Hexagonal U2Mn from first principles

This crystal was modelled from U2Ti (P6/mmm) by replacing Ti by Nb, then replacing Nb by Hf, then replacing Hf by Mn.

The geometry is from PBEsol (our DFT code, 420 eV cutoff) under symmetry constraints. Values from the machine-learned potential PET-OMat-S follow a separate relaxation.

Computing times, on virtual CPUs of a shared AMD EPYC server
Method | k-points | One run
PBEsol (our DFT code) | 8×8×12 | 43 s on 1 CPU
MS1 (VASP) | 8×8×12 | not given
r2SCAN (VASP) | 8×8×12 | not given
PET-OMat-S | n/a | 1.1 s on 1 CPU
One run is the wall time to compute the 3-atom cell from scratch, at fixed geometry with those k-points, plus any analysis of its bands, orbitals and charges, which differs between methods.

A machine-learned potential finds that this structure, once disturbed, distorts and gains at least 22 meV per atom. The formation energy's elemental references include antiferromagnetic fcc Mn. In compounds of U, Np and Pu the orbital moment opposes the spin and is usually the larger, so a spin moment doesn't compare with a measured moment. Several 5f metals to which DFT gives moments, such as δ-Pu and UAl2, really have no magnetic order. Spin-orbit coupling is strong in a 5f shell, and a method leaves it out unless its name or settings say otherwise. PBEsol: Without a Hubbard U, the 5f levels lie too near the Fermi level, and PBEsol's volumes for magnetic 5f compounds are typically 4 to 5% below the measured ones. Bulk U2Mn was computed with parallel spins. At its relaxed geometry under PBEsol, the lower of two antiparallel starts ends within 15 meV per magnetic atom, so the true order is left open.

data_U2Mn
_symmetry_space_group_name_H-M 'P6/mmm'
_symmetry_Int_Tables_number 191
_cell_length_a 4.578
_cell_length_b 4.578
_cell_length_c 2.631
_cell_angle_alpha 90
_cell_angle_beta 90
_cell_angle_gamma 120
loop_
_atom_site_label
_atom_site_fract_x
_atom_site_fract_y
_atom_site_fract_z
Mn1 0 0 0
U1 0.3333 0.6667 0.5

Property | PBEsol | PET-OMat-S
Formation energy (eV/atom) | −0.032 | 0.038
Spin moment per atom (μB) | 0.40 | n/a
Volume per atom (Å³) | 15.92 | 16.50
Bulk modulus (GPa) | 185 | 188

It has no band gap in PBEsol, and the states at the Fermi level are mainly U f and Mn d. MS1 in the program VASP disagrees on the spin moment per atom, giving 0.61 μB. The hybrid HSE06 in our DFT code has no result, as its electronic state failed the program's own checks.

At 0 K, PBEsol finds no imaginary vibration at the zone centre, though PET-OMat-S finds it unstable, with imaginary vibration at the zone centre (down to 85i cm⁻¹).